Relaxed structures: AsPTe3

In AsPTe3, every P atom was replaced by Sb or Bi. Each began in the structure of AsPTe3, and the atoms and the lattice relaxed within its symmetry.

AsPTe3 (Cm), relaxed in LDA (CP2K):
{"group": "Cm", "cell": {"a": 14.063, "b": 3.953, "c": 9.652, "beta": 95.73}, "sites": [["As", "2a", 0.1168, 0, 0.4459], ["As", "2a", 0.2966, 0, 0.8623], ["P", "2a", 0.2022, 0.5, 0.148], ["P", "2a", 0.382, 0.5, 0.5559], ["Te", "2a", 0.034, 0.5, 0.2779], ["Te", "2a", 0.1248, 0, 0.9732], ["Te", "2a", 0.2201, 0.5, 0.6557], ["Te", "2a", 0.2824, 0, 0.3334], ["Te", "2a", 0.3733, 0.5, 0.0427], ["Te", "2a", 0.4679, 0, 0.705]]}

SbAsTe3 (Cm), relaxed in rVV10 (our DFT code):
{"group": "Cm", "cell": {"a": 14.766, "b": 4.252, "c": 10.477, "beta": 96.86}, "sites": [["As", "2a", 0.1159, 0, 0.4421], ["As", "2a", 0.301, 0, 0.8545], ["Sb", "2a", 0.1987, 0.5, 0.1321], ["Sb", "2a", 0.3893, 0.5, 0.5543], ["Te", "2a", 0.0258, 0.5, 0.2996], ["Te", "2a", 0.1226, 0, 0.948], ["Te", "2a", 0.2183, 0.5, 0.6653], ["Te", "2a", 0.2793, 0, 0.3464], ["Te", "2a", 0.3778, 0.5, 0.0269], ["Te", "2a", 0.4713, 0, 0.7309]]}

SbAsTe3 (Cm), relaxed in HSE06+D3(BJ) (our DFT code):
{"group": "Cm", "cell": {"a": 14.208, "b": 4.072, "c": 9.943, "beta": 95.91}, "sites": [["As", "2a", 0.1122, 0, 0.4465], ["As", "2a", 0.3017, 0, 0.8526], ["Sb", "2a", 0.1982, 0.5, 0.133], ["Sb", "2a", 0.3925, 0.5, 0.5498], ["Te", "2a", 0.0228, 0.5, 0.3002], ["Te", "2a", 0.1216, 0, 0.9457], ["Te", "2a", 0.2194, 0.5, 0.6653], ["Te", "2a", 0.278, 0, 0.3483], ["Te", "2a", 0.3795, 0.5, 0.028], ["Te", "2a", 0.474, 0, 0.7307]]}

BiAsTe3 (Cm), relaxed in rVV10 (our DFT code):
{"group": "Cm", "cell": {"a": 14.904, "b": 4.302, "c": 10.595, "beta": 96.62}, "sites": [["As", "2a", 0.1216, 0, 0.4524], ["As", "2a", 0.3024, 0, 0.8532], ["Bi", "2a", 0.1934, 0.5, 0.1278], ["Bi", "2a", 0.3904, 0.5, 0.5498], ["Te", "2a", 0.0287, 0.5, 0.3132], ["Te", "2a", 0.1207, 0, 0.9397], ["Te", "2a", 0.2164, 0.5, 0.6649], ["Te", "2a", 0.2783, 0, 0.346], ["Te", "2a", 0.3771, 0.5, 0.0206], ["Te", "2a", 0.4709, 0, 0.7325]]}

BiAsTe3 (Cm), relaxed in HSE06+D3(BJ) (our DFT code):
{"group": "Cm", "cell": {"a": 14.362, "b": 4.127, "c": 10.112, "beta": 95.88}, "sites": [["As", "2a", 0.1188, 0, 0.458], ["As", "2a", 0.3029, 0, 0.8509], ["Bi", "2a", 0.1927, 0.5, 0.127], ["Bi", "2a", 0.3933, 0.5, 0.5469], ["Te", "2a", 0.0264, 0.5, 0.3155], ["Te", "2a", 0.1202, 0, 0.9351], ["Te", "2a", 0.2174, 0.5, 0.6653], ["Te", "2a", 0.2762, 0, 0.3477], ["Te", "2a", 0.3785, 0.5, 0.0205], ["Te", "2a", 0.4737, 0, 0.7331]]}

BiAsTe3 (Cm), relaxed in LDA (CP2K):
{"group": "Cm", "cell": {"a": 14.505, "b": 4.178, "c": 10.254, "beta": 96.06}, "sites": [["As", "2a", 0.1236, 0, 0.4607], ["As", "2a", 0.2995, 0, 0.8493], ["Bi", "2a", 0.1923, 0.5, 0.1303], ["Bi", "2a", 0.3931, 0.5, 0.5468], ["Te", "2a", 0.0298, 0.5, 0.3183], ["Te", "2a", 0.1194, 0, 0.9386], ["Te", "2a", 0.2157, 0.5, 0.662], ["Te", "2a", 0.2797, 0, 0.3448], ["Te", "2a", 0.3753, 0.5, 0.0159], ["Te", "2a", 0.4716, 0, 0.7333]]}
